Relaxed structures: SrNi4O8

In SrNi4O8, one O atom in 16 (site 2 of 2) was replaced by N, F or S. All runs used one cell of 26 atoms, in which the atoms and the lattice relaxed.

N substituting for O (site 2 of 2) in SrNi4O8 (R-3m), 1 in 16, spin-polarized, relaxed in PBEsol:
26
Lattice="-5.6156 -0.0368 0.0424 -2.7759 4.8817 0.0424 2.9075 1.6004 -11.7312" pbc="T T T"
O -2.762 3.162 -9.742
O 0.051 3.25 -9.733
O -4.138 5.668 -9.692
O -1.28 5.73 -9.742
Ni -1.346 2.416 -8.773
Ni 1.462 2.435 -8.793
Ni -2.734 4.858 -8.751
Ni 0.074 4.876 -8.773
O -2.742 1.583 -7.81
O 0.07 1.671 -7.802
O -4.188 3.985 -7.759
O -1.331 4.047 -7.811
Sr 0.051 3.25 -5.842
O -1.298 2.454 -3.88
N -4.127 2.383 -3.817
O -5.55 4.779 -3.838
O -2.744 4.863 -3.831
Ni -5.539 1.572 -2.886
Ni -2.766 1.597 -2.902
Ni -6.939 4.006 -2.851
Ni -4.131 4.011 -2.886
O -4.193 0.718 -1.91
O -1.369 0.79 -1.915
O -5.501 3.176 -1.93
O -2.719 3.272 -1.91
Sr -0.054 0.031 -0.025

F substituting for O (site 2 of 2) in SrNi4O8 (R-3m), 1 in 16, spin-polarized, relaxed in PBEsol:
26
Lattice="-5.6498 -0.0021 -0.0742 -2.8231 4.8939 -0.0742 2.6698 1.7226 -11.7186" pbc="T T T"
O -4.411 5.811 -9.872
O -2.964 3.286 -9.84
O -0.143 3.346 -9.783
O -1.501 5.82 -9.84
Ni -2.976 4.982 -8.882
Ni -1.564 2.535 -8.845
Ni 1.261 2.536 -8.807
Ni -0.151 4.983 -8.845
O -2.985 1.723 -7.907
O -4.451 4.145 -7.922
O -1.541 4.154 -7.892
O -0.165 1.785 -7.848
Sr -0.194 3.376 -5.888
F -4.235 2.445 -4.443
O -5.624 4.893 -3.963
O -1.399 2.426 -3.889
O -2.822 4.893 -3.901
Ni -5.661 1.616 -2.985
Ni -7.056 4.074 -3.039
Ni -4.23 4.095 -2.985
Ni -2.796 1.614 -2.932
O -5.626 3.248 -2.114
O -4.244 0.843 -2.049
O -2.852 3.254 -2.049
O -1.416 0.817 -1.768
Sr -8.442 4.874 -0.161

S substituting for O (site 2 of 2) in SrNi4O8 (R-3m), 1 in 16, spin-polarized, relaxed in PBEsol (doubtful: the cells may differ in a second way, such as a distortion that only some of them made, so their differences needn't come from the stated change):
26
Lattice="-5.6716 -0.0258 -0.3199 -2.813 4.9134 -0.3273 2.1728 2.059 -11.6469" pbc="T T T"
Sr -6.302 6.943 -12.29
O -5.039 6.201 -10.209
O -3.621 3.675 -10.061
O -2.116 6.25 -10.075
O -0.783 3.751 -9.885
Ni -3.66 5.411 -9.157
Ni -2.254 2.955 -8.993
Ni -0.824 5.425 -8.996
Ni 0.582 2.968 -8.832
O -5.204 4.573 -8.234
O -3.724 2.158 -8.097
O -2.281 4.622 -8.1
O -0.888 2.234 -7.921
Sr -1.027 3.885 -6.059
S -3.915 2.251 -4.663
O -5.398 4.713 -4.313
O -2.564 4.768 -4.165
O -1.117 2.334 -3.991
Ni -6.852 3.947 -3.385
Ni -5.455 1.492 -3.288
Ni -4.022 3.968 -3.291
Ni -2.595 1.495 -3.092
O -5.429 3.129 -2.389
O -4.127 0.715 -2.204
O -2.682 3.208 -2.21
O -1.262 0.729 -1.95
